Relaxed structures: Mg3ZnO4

In Mg3ZnO4, one O atom in 36 (next to 6 Mg) was replaced by H or N. All runs used one cell of 72 atoms, in which the atoms and the lattice relaxed.

H substituting for O (next to 6 Mg) in Mg3ZnO4 (R-3m), 1 in 36, relaxed in PBE:
72
Lattice="-9.1093 0 0 -4.5546 -7.8897 0.0008 0 1.7523 9.8983" pbc="T T T"
Zn -6.073 -5.262 0.007
Zn -1.518 -2.629 0.011
O -12.131 -7.023 1.282
O -9.124 -7.023 1.282
O -6.073 -6.987 1.344
O -10.627 -4.39 1.304
O -7.567 -4.398 1.344
O -4.579 -4.398 1.344
O -9.104 -1.75 1.302
O -3.042 -1.75 1.302
O -6.073 -1.736 1.279
Mg -7.664 -6.179 2.419
Mg -4.482 -6.179 2.419
Mg -6.073 -3.423 2.418
Mg -10.627 -6.14 2.476
Mg -9.107 -3.509 2.481
Mg -3.039 -3.509 2.481
Mg -7.589 -0.875 2.476
Mg -4.557 -0.875 2.476
Mg -1.518 -0.874 2.481
O -12.173 -5.262 3.727
O -9.082 -5.262 3.727
O -7.576 -2.653 3.726
O -4.57 -2.653 3.726
O -10.627 -2.63 3.733
O -9.122 0.023 3.727
O -6.073 -0.001 3.718
O -3.024 0.023 3.727
H -6.073 -5.26 3.764
Mg -7.591 0.876 4.95
Mg -4.555 0.876 4.95
Mg -10.627 -4.383 4.953
Mg -7.658 -4.345 5.007
Mg -4.488 -4.345 5.007
Mg -9.109 -1.755 4.954
Mg -6.073 -1.754 4.95
Mg -3.036 -1.755 4.954
Mg -1.518 0.799 5.006
O -7.574 -6.126 6.144
O -4.572 -6.126 6.144
O -6.073 -3.526 6.146
O -10.627 -6.132 6.165
O -9.117 -3.501 6.183
O -3.029 -3.501 6.183
O -7.595 -0.881 6.168
O -4.551 -0.881 6.168
O -1.518 -0.887 6.185
Mg -12.139 -5.262 7.425
Mg -9.116 -5.262 7.425
Mg -6.073 -5.258 7.413
Mg -10.627 -2.63 7.424
Mg -7.591 -2.625 7.429
Mg -4.555 -2.625 7.429
Mg -9.104 -0.006 7.424
Mg -6.073 -0.001 7.407
Mg -3.041 -0.006 7.424
O -10.627 -4.383 8.6
O -7.59 -4.384 8.603
O -4.555 -4.384 8.603
O -9.107 -1.754 8.613
O -6.073 -1.755 8.603
O -3.039 -1.754 8.613
O -7.594 0.877 8.586
O -4.552 0.877 8.586
O -1.518 0.88 8.598
Zn -10.627 -6.138 9.882
Zn -12.138 -3.503 9.887
Zn -9.117 -3.503 9.887
Zn -7.598 -0.872 9.885
Zn -4.547 -0.872 9.885
Zn -9.111 1.744 9.881
Zn -3.034 1.744 9.881

N substituting for O (next to 6 Mg) in Mg3ZnO4 (R-3m), 1 in 36, spin-polarized, relaxed in PBE:
72
Lattice="-9.0981 0 0 -4.5491 -7.8813 -0.0003 0 1.7518 9.8348" pbc="T T T"
Zn -10.614 -7.88 0.001
Zn -12.131 -5.256 0
Zn -9.098 -5.256 0
Zn -6.065 -5.257 0.015
Zn -7.582 -2.627 0.001
Zn -4.549 -2.627 0.001
O -12.129 -7.007 1.272
O -9.1 -7.007 1.272
O -6.065 -7.006 1.278
O -10.614 -4.378 1.265
O -7.578 -4.38 1.283
O -4.553 -4.38 1.283
O -9.098 -1.753 1.264
O -3.032 -1.753 1.264
O -6.065 -1.747 1.271
Mg -10.614 -6.128 2.472
Mg -7.611 -6.148 2.488
Mg -4.52 -6.148 2.488
Mg -9.101 -3.502 2.469
Mg -6.065 -3.465 2.488
Mg -3.03 -3.502 2.469
Mg -7.584 -0.876 2.471
Mg -4.547 -0.876 2.471
Mg -1.516 -0.88 2.467
O -12.101 -5.254 3.693
O -9.128 -5.254 3.693
N -6.065 -5.254 3.692
O -10.614 -2.627 3.69
O -7.596 -2.6 3.693
O -4.534 -2.6 3.693
O -9.084 -0.027 3.694
O -6.065 0 3.696
O -3.047 -0.027 3.694
Mg -10.614 -4.381 4.914
Mg -7.611 -4.36 4.898
Mg -4.52 -4.36 4.898
Mg -9.096 -1.751 4.914
Mg -3.035 -1.751 4.914
Mg -6.065 -1.747 4.919
Mg -1.516 0.838 4.899
Mg -7.578 0.875 4.918
Mg -4.552 0.875 4.918
O -10.614 -6.13 6.147
O -7.581 -6.129 6.133
O -4.55 -6.129 6.133
O -9.1 -3.501 6.141
O -6.065 -3.5 6.138
O -3.031 -3.501 6.141
O -7.581 -0.875 6.149
O -4.55 -0.875 6.149
O -1.516 -0.879 6.143
Mg -6.065 -5.252 7.35
Mg -12.129 -5.252 7.365
Mg -9.1 -5.252 7.365
Mg -10.614 -2.628 7.365
Mg -7.582 -2.627 7.368
Mg -4.549 -2.627 7.368
Mg -9.098 -0.001 7.366
Mg -6.065 0.001 7.368
Mg -3.033 -0.001 7.366
O -10.614 -4.378 8.561
O -7.581 -4.378 8.561
O -4.549 -4.378 8.561
O -9.096 -1.753 8.563
O -6.065 -1.752 8.567
O -3.034 -1.753 8.563
O -7.584 0.878 8.561
O -4.547 0.878 8.561
O -1.516 0.878 8.556
Zn -7.581 -6.128 9.831
Zn -4.55 -6.128 9.831
Zn -1.516 -0.875 9.833
